Relaxed structures: In4PAs3

In In4PAs3, every P atom was replaced by N or Sb. Each began in the structure of In4PAs3, and the atoms and the lattice relaxed within its symmetry.

In4NAs3 (Cmmm), unstable to distortion according to a learned potential, relaxed in PBE (VASP):
{"group": "Cmmm", "cell": {"a": 8.079, "b": 11.019, "c": 3.793}, "sites": [["As", "2c", 0, 0.5, 0.5], ["As", "4e", 0.25, 0.25, 0], ["In", "4g", 0.2119, 0, 0], ["In", "4j", 0, 0.2322, 0.5], ["N", "2d", 0, 0, 0.5]]}
